Trigonal Mg2Hg3SeTe4 from first principles

This crystal was derived from Mg2Zn3SeTe4 (R3m; itself made from ZnTe by substitution) by replacing Zn by Hg.

Structure relaxed by PBE in the program VASP. Relaxed separately: the machine-learned potential PET-OMAD-S+D3(BJ).

Computing times, on virtual CPUs of a shared server
Method | k-points | One run
PBE (VASP) | 7×7×7 | 2.8 min on 4 CPUs
HSE03 (VASP) | 4×4×4 | 11 min on 16 CPUs
PET-OMAD-S+D3(BJ) | n/a | under 1 s on 1 CPU
One run is the wall time to compute the 10-atom cell from scratch, at fixed geometry with those k-points, plus any analysis of its bands, orbitals and charges, which differs between methods.

{"space_group": "R3m (No. 160, hexagonal axes)", "abc_angstrom": [4.625, 4.625, 55.969], "angles": [90, 90, 120], "sites": [["Mg", "3a", 0, 0, 0.5025], ["Mg", "3a", 0, 0, 0.2969], ["Hg", "3a", 0, 0, 0.6976], ["Hg", "3a", 0, 0, 0.1003], ["Hg", "3a", 0, 0, 0.9031], ["Se", "3a", 0, 0, 0.2505], ["Te", "3a", 0, 0, 0.0493], ["Te", "3a", 0, 0, 0.452], ["Te", "3a", 0, 0, 0.8515], ["Te", "3a", 0, 0, 0.6463]]}

Property | PBE | PET-OMAD-S+D3(BJ)
Formation energy (eV/atom) | −0.459 | −0.345
Volume per atom (Å³) | 34.56 | 31.61

It has no band gap in PBE. Local-orbital PBE in the program CP2K has no result, as it failed a test of convergence. mBJ in the program VASP has no result, as it failed a test of convergence.

At 0 K, PET-OMAD-S+D3(BJ) finds a vibration that is very soft or unstable.